Relaxed structures: FeB

In FeB, one Fe atom in 12 was replaced by Mn or Zn. All runs used one cell of 24 atoms, in which the atoms and the lattice relaxed.

Mn substituting for Fe in FeB (Cmcm), 1 in 12, spin-polarized, relaxed in PBEsol:
{"group": "Imm2", "cell": {"a": 5.895, "b": 8.541, "c": 7.399}, "sites": [["B", "2a", 0, 0, 0.5595], ["B", "2b", 0, 0.5, 0.0516], ["B", "4c", 0.2498, 0.5, 0.1985], ["B", "4d", 0, 0.1696, 0.0537], ["B", "4d", 0, 0.3355, 0.5518], ["B", "8e", 0.2499, 0.3327, 0.6954], ["Fe", "2b", 0, 0.5, 0.7643], ["Fe", "4c", 0.2441, 0, 0.9846], ["Fe", "4d", 0, 0.1696, 0.7673], ["Fe", "4d", 0, 0.3353, 0.2648], ["Fe", "8e", 0.2455, 0.1646, 0.4836], ["Mn", "2a", 0, 0, 0.2672]]}

Mn substituting for Fe in FeB (Cmcm), 1 in 12, spin-polarized, relaxed in r2SCAN (doubtful):
{"group": "Imm2", "cell": {"a": 5.852, "b": 8.736, "c": 7.602}, "sites": [["B", "2a", 0, 0, 0.5585], ["B", "2b", 0, 0.5, 0.0576], ["B", "4c", 0.2496, 0.5, 0.1907], ["B", "4d", 0, 0.1677, 0.0591], ["B", "4d", 0, 0.3338, 0.559], ["B", "8e", 0.2497, 0.3335, 0.6915], ["Fe", "2b", 0, 0.5, 0.7708], ["Fe", "4c", 0.2489, 0, 0.9786], ["Fe", "4d", 0, 0.1663, 0.7716], ["Fe", "4d", 0, 0.3346, 0.2704], ["Fe", "8e", 0.2485, 0.1671, 0.479], ["Mn", "2a", 0, 0, 0.2725]]}

Mn substituting for Fe in FeB (Cmcm), 1 in 12, spin-polarized, relaxed in HSE06 (doubtful):
{"group": "Imm2", "cell": {"a": 5.883, "b": 8.985, "c": 7.743}, "sites": [["B", "2a", 0, 0, 0.3146], ["B", "2b", 0, 0.5, 0.8152], ["B", "4c", 0.25, 0.5, 0.9334], ["B", "4d", 0, 0.1662, 0.813], ["B", "4d", 0, 0.3334, 0.3145], ["B", "8e", 0.2493, 0.3337, 0.4366], ["Fe", "2b", 0, 0.5, 0.5245], ["Fe", "4c", 0.2496, 0.5, 0.2248], ["Fe", "4d", 0, 0.1663, 0.525], ["Fe", "4d", 0, 0.3333, 0.0245], ["Fe", "8e", 0.2491, 0.3317, 0.7261], ["Mn", "2a", 0, 0, 0.0245]]}

Zn substituting for Fe in FeB (Cmcm), 1 in 12, spin-polarized, relaxed in PBEsol:
{"group": "Imm2", "cell": {"a": 5.967, "b": 8.527, "c": 7.354}, "sites": [["B", "2a", 0, 0, 0.9546], ["B", "2b", 0, 0.5, 0.4265], ["B", "4c", 0.2495, 0, 0.8002], ["B", "4d", 0, 0.1605, 0.4523], ["B", "4d", 0, 0.3222, 0.9506], ["B", "8e", 0.2464, 0.1724, 0.3067], ["Fe", "2a", 0, 0, 0.2393], ["Fe", "4c", 0.2327, 0.5, 0.0106], ["Fe", "4d", 0, 0.1608, 0.7382], ["Fe", "4d", 0, 0.3274, 0.2314], ["Fe", "8e", 0.2401, 0.3353, 0.517], ["Zn", "2b", 0, 0.5, 0.7183]]}

Zn substituting for Fe in FeB (Cmcm), 1 in 12, spin-polarized, relaxed in r2SCAN (doubtful):
{"group": "Imm2", "cell": {"a": 5.859, "b": 8.783, "c": 7.603}, "sites": [["B", "2a", 0, 0, 0.944], ["B", "2b", 0, 0.5, 0.4322], ["B", "4c", 0.2479, 0, 0.8085], ["B", "4d", 0, 0.1681, 0.4445], ["B", "4d", 0, 0.328, 0.943], ["B", "8e", 0.2465, 0.1738, 0.311], ["Fe", "2a", 0, 0, 0.2322], ["Fe", "4c", 0.2474, 0.5, 0.0169], ["Fe", "4d", 0, 0.1642, 0.7299], ["Fe", "4d", 0, 0.3354, 0.229], ["Fe", "8e", 0.2483, 0.1658, 0.0216], ["Zn", "2b", 0, 0.5, 0.7179]]}

Zn substituting for Fe in FeB (Cmcm), 1 in 12, spin-polarized, relaxed in HSE06 (doubtful):
{"group": "Imm2", "cell": {"a": 5.937, "b": 9.163, "c": 7.862}, "sites": [["B", "2a", 0, 0, 0.3248], ["B", "2b", 0, 0.5, 0.82], ["B", "4c", 0.2498, 0.5, 0.9287], ["B", "4d", 0, 0.1659, 0.8211], ["B", "4d", 0, 0.3334, 0.3186], ["B", "8e", 0.2472, 0.3291, 0.4273], ["Fe", "2b", 0, 0.5, 0.5269], ["Fe", "4c", 0.2494, 0.5, 0.2222], ["Fe", "4d", 0, 0.1655, 0.528], ["Fe", "4d", 0, 0.3332, 0.0299], ["Fe", "8e", 0.2438, 0.3306, 0.7217], ["Zn", "2a", 0, 0, 0.0349]]}
